Computed properties of CsLiTa2O6 (R3m)

CsLiTa2O6 was modelled from KLiTa2O6 (R3; itself made from LiNbO3 by substitution) by replacing K by Cs.

The geometry is from PBE (VASP, 520 eV cutoff) under symmetry constraints. Single-point runs followed with the hybrid PBE0@PBE (GPAW) and rSCAN (GPAW). Values from the machine-learned potential MACE-MPA-0 follow a separate relaxation.

Computing times, on virtual CPUs of a shared server
Method | k-points | One run
PBE (VASP) | 5×5×5 | not given
rSCAN (GPAW) | 5×5×5 | 7.2 min on 4 CPUs
PBE0@PBE (GPAW) | 3×3×3 | 5.4 min on 2 CPUs
MACE-MPA-0 | n/a | under 1 s on 1 CPU
One run is the wall time to compute the 10-atom cell from scratch, at fixed geometry with those k-points, plus any analysis of its bands, orbitals and charges, which differs between methods.

A machine-learned potential finds that this structure, once disturbed, distorts and gains at least 115 meV per atom. In PBE, the conduction edge lies off the points of symmetry and was only roughly located, which at times puts the electron mass 10% or more off. A review of the runs doubts the harmonic-mean electron mass from PBE (VASP), as the k-points may have missed a band edge, or a crossing of bands.

Property | Method and value
Band gap (eV) | PBE gives 2.93, PBE0@PBE gives 5.37, rSCAN gives 3.34
Formation energy (eV/atom) | PBE gives −2.494, MACE-MPA-0 gives −2.641
Volume per atom (Å³) | PBE gives 13.80, MACE-MPA-0 gives 13.76
Bulk modulus (GPa) | MACE-MPA-0 gives 110
Harmonic-mean electron mass (m_e) | PBE gives 1.005
Harmonic-mean hole mass (m_e) | PBE gives 1.72

In PBE the gap is nearly direct; the valence edge is mainly O p; the conduction edge is mainly Ta d.

At 0 K, MACE-MPA-0 finds no imaginary vibration in a supercell of 80 atoms.

The crystal is trigonal (R3m). Its primitive cell in POSCAR format:
CsLiTa2O6
1.0
2.875 1.6599 4.82
-2.875 1.6599 4.82
0 -3.3197 4.82
Li O Cs Ta
1 6 1 2
Direct
0.6911 0.6911 0.6911
0.2774 0.7686 0.7686
0.7686 0.7686 0.2774
0.7686 0.2774 0.7686
0.2666 0.2666 0.7598
0.7598 0.2666 0.2666
0.2666 0.7598 0.2666
0.2568 0.2568 0.2568
0.0034 0.0034 0.0034
0.4974 0.4974 0.4974